CuNCO (Cmcm)

CuNCO was modelled from AgNCO (Cmcm) by replacing Ag by Cu.

r2SCAN+D3(BJ): meta-GGA DFT (our DFT code), gave the structure
G0W0@PBE: many-body GW (VASP), at the r2SCAN+D3(BJ) geometry

Computing times, on virtual CPUs of a shared AMD EPYC server
Method | k-points | One run
r2SCAN+D3(BJ) (our DFT code) | 7×7×4 | 23 s on 1 CPU
r2SCAN+D3(BJ) (VASP) | 7×7×4 | not given
r2SCAN+D4 (our DFT code) | 7×7×4 | 14 s on 1 CPU
HLE17 (VASP) | 7×7×4 | not given
PBE0 (Quantum ESPRESSO) | 4×4×2 | not given
HSE06+D3(BJ) (our DFT code) | 5×5×3 | 47 s on 1 CPU
G0W0@PBE (VASP) | 4×4×2 | not given
evGW0@PBEsol (VASP) | 4×4×2 | not given
G0W0+BSE (VASP) | 6×6×4 | not given
One run is the wall time to compute the 8-atom cell from scratch, at fixed geometry with those k-points, plus any analysis of its bands, orbitals and charges, which differs between methods. Semilocal runs correct the energies, forces and stresses of HSE06+D3(BJ) (our DFT code) for a coarse k-mesh, and a single run's time leaves them out. The time of a method with +BSE in its name includes its semilocal bands and screening, but not the run whose gap it borrows.

The cell's proportions changed by 30% as it relaxed. A machine-learned potential finds that this structure, once disturbed, distorts and gains at least 35 meV per atom. Relaxed with r2SCAN+D3(BJ) (VASP) in place of r2SCAN+D3(BJ) (our DFT code), this cell has proportions that differ by 4%, so its geometry is uncertain. The G0W0@PBE k-mesh misses a band edge, which was reached by a step of 0.35 eV along the r2SCAN+D3(BJ) bands. The formation energy's elemental references include diamond-cubic C.

{"space_group": "Cmcm (No. 63)", "abc_angstrom": [4.08, 9.948, 4.972], "angles": [90, 90, 90], "sites": [["C", "4c", 0, 0.1479, 0.25], ["N", "4c", 0, 0.2664, 0.25], ["O", "4c", 0, 0.3901, 0.25], ["Cu", "4a", 0, 0, 0]]}

Band gap (eV): r2SCAN+D3(BJ) gives 1.85, G0W0@PBE gives 3.02
Formation energy (eV/atom): r2SCAN+D3(BJ) gives 0.341
Volume per atom (Å³): r2SCAN+D3(BJ) gives 12.61

In r2SCAN+D3(BJ) the gap is indirect; the valence edge is mainly Cu d and O p; the conduction edge is mainly Cu s and N p. In VASP, r2SCAN+D3(BJ) gives a volume per atom of 12.30 Å³. The self-consistent evGW0@PBEsol in the program VASP gives a band gap of 3.47 eV. PBE0 typically makes a semiconductor's gap 0.5 eV too wide. The hybrid PBE0 in the program Quantum ESPRESSO disagrees on the band gap, giving 3.83 eV. LDA+U in our DFT code has no result, as it relaxes the parent to another structure. The machine-learned potential SevenNet-0+D3(BJ) has no result, as it relaxes the parent to another structure. Excitons were added by the Bethe-Salpeter equation (G0W0+BSE, in VASP), on r2SCAN bands moved rigidly to the gap of G0W0@PBE. The equation's k-mesh and limited bands can put its refractive index 5% off, or 10% near the absorption edge. Too narrow a borrowed gap puts the excitons too low by as much, and an index too high. In G0W0+BSE, the mean refractive index at 589 nm is 2.45.

At 0 K, r2SCAN+D3(BJ) finds it unstable, with imaginary vibration at the zone centre (down to 85i cm⁻¹). In r2SCAN+D3(BJ) it is unstable against its elements.